Relaxed structures: Hf4SnS10

Sheets with different numbers of layers were taken from layered Hf4SnS10, stacked as in the bulk. Each sheet stands free in vacuum, and its atoms and in-plane lattice relaxed.

A sheet of Hf4SnS10 (C2/m), 1 layer, relaxed in HSE06+D3 (VASP):
15
Lattice="3.6214 0 0 -1.8107 15.7513 0 0 0 16.0836" pbc="T T F"
S 0 1.011 6.522
S 1.811 4.231 6.478
S 0 13.641 6.622
S 0 7.439 6.658
S 1.811 10.499 6.733
Hf 0 3.141 7.856
Hf 1.811 0.023 8.011
Sn 1.811 6.328 8.042
Hf 1.811 12.633 8.072
Hf 0 9.515 8.228
S 1.811 2.158 9.35
S 0 5.217 9.425
S 1.811 14.766 9.461
S 1.811 8.425 9.605
S 0 11.646 9.561

A sheet of Hf4SnS10 (C2/m), 1 layer, relaxed in rev-vdW-DF2 (VASP):
15
Lattice="3.6276 0 0 -1.8138 15.7594 0 0 0 16.0836" pbc="T T F"
S 1.814 4.225 6.429
S 0 0.987 6.487
S 0 13.638 6.612
S 0 7.484 6.651
S 1.814 10.499 6.753
Hf 0 3.128 7.804
Hf 1.814 0.021 8.005
Sn 1.814 6.331 8.042
Hf 1.814 12.642 8.079
Hf 0 9.534 8.28
S 1.814 2.164 9.331
S 0 5.179 9.433
S 1.814 14.785 9.471
S 0 11.676 9.597
S 1.814 8.438 9.655

A sheet of Hf4SnS10 (C2/m), 1 layer, relaxed in r2SCAN+D3(BJ) (VASP):
15
Lattice="3.6305 0 0 -1.8152 15.7724 0 0 0 16.0836" pbc="T T F"
S 0 1.015 6.527
S 1.815 4.23 6.485
S 0 7.453 6.648
S 0 13.661 6.624
S 1.815 10.517 6.728
Hf 0 3.145 7.865
Hf 1.815 0.023 8.012
Sn 1.815 6.337 8.042
Hf 1.815 12.65 8.071
Hf 0 9.529 8.219
S 1.815 2.156 9.356
S 0 5.221 9.435
S 1.815 14.785 9.46
S 1.815 8.443 9.599
S 0 11.659 9.556

A sheet of Hf4SnS10 (C2/m), 2 layers, relaxed in HSE06+D3 (VASP):
30
Lattice="3.6196 0 0 -1.8098 15.7446 0 0 0 21.9372" pbc="T T F"
S 0 1.022 6.437
S 1.81 4.219 6.405
S 0 7.418 6.548
S 0 13.649 6.502
S 1.81 10.494 6.596
Hf 0 3.138 7.794
Hf 1.81 0.023 7.916
Sn 1.81 6.321 7.943
Hf 1.81 12.627 7.941
Hf 0 9.51 8.09
S 1.81 2.144 9.276
S 0 5.227 9.341
S 0 11.636 9.424
S 1.81 14.743 9.352
S 1.81 8.433 9.477
S 0 1.124 12.46
S 0 13.666 12.513
S 1.81 4.33 12.596
S 1.81 10.559 12.585
S 0 7.413 12.662
Hf 1.81 0.048 13.848
Sn 0 3.236 13.994
Hf 0 9.534 14.021
Hf 1.81 12.675 13.997
Hf 1.81 6.419 14.143
S 1.81 14.808 15.341
S 1.81 2.14 15.39
S 0 11.653 15.435
S 0 5.339 15.532
S 1.81 8.536 15.5

A sheet of Hf4SnS10 (C2/m), 2 layers, relaxed in rev-vdW-DF2 (VASP):
30
Lattice="3.6275 0 0 -1.8137 15.761 0 0 0 21.9372" pbc="T T F"
S 0 1.007 6.514
S 1.814 4.201 6.474
S 0 7.451 6.62
S 0 13.663 6.578
S 1.814 10.506 6.68
Hf 0 3.125 7.874
Hf 1.814 0.018 8.012
Sn 1.814 6.325 8.037
Hf 1.814 12.642 8.026
Hf 0 9.533 8.2
S 1.814 2.14 9.382
S 0 5.204 9.465
S 0 11.663 9.535
S 1.814 14.756 9.463
S 1.814 8.464 9.601
S 0 1.103 12.337
S 0 13.665 12.403
S 1.814 4.363 12.472
S 1.814 10.572 12.474
S 0 7.427 12.556
Hf 1.814 0.034 13.737
Sn 0 3.242 13.9
Hf 0 9.549 13.925
Hf 1.814 12.687 13.911
Hf 1.814 6.442 14.063
S 1.814 2.117 15.317
S 1.814 14.822 15.258
S 1.814 8.56 15.424
S 0 11.666 15.36
S 0 5.367 15.463

A sheet of Hf4SnS10 (C2/m), 2 layers, relaxed in r2SCAN+D3(BJ) (VASP):
30
Lattice="3.6282 0 0 -1.8141 15.7647 0 0 0 21.9372" pbc="T T F"
S 0 1.025 6.514
S 1.814 4.214 6.482
S 0 7.429 6.605
S 0 13.668 6.573
S 1.814 10.512 6.657
Hf 0 3.14 7.876
Hf 1.814 0.022 7.989
Sn 1.814 6.328 8.012
Hf 1.814 12.642 8.008
Hf 0 9.522 8.146
S 1.814 2.141 9.354
S 0 5.231 9.424
S 1.814 14.758 9.422
S 1.814 8.452 9.538
S 0 11.646 9.487
S 0 1.118 12.399
S 1.814 4.339 12.514
S 1.814 10.576 12.515
S 0 13.689 12.45
S 0 7.429 12.583
Hf 1.814 0.047 13.792
Sn 0 3.242 13.926
Hf 0 9.548 13.949
Hf 1.814 12.692 13.929
Hf 1.814 6.43 14.061
S 1.814 2.141 15.332
S 1.814 14.822 15.281
S 1.814 8.545 15.423
S 0 11.666 15.365
S 0 5.355 15.455
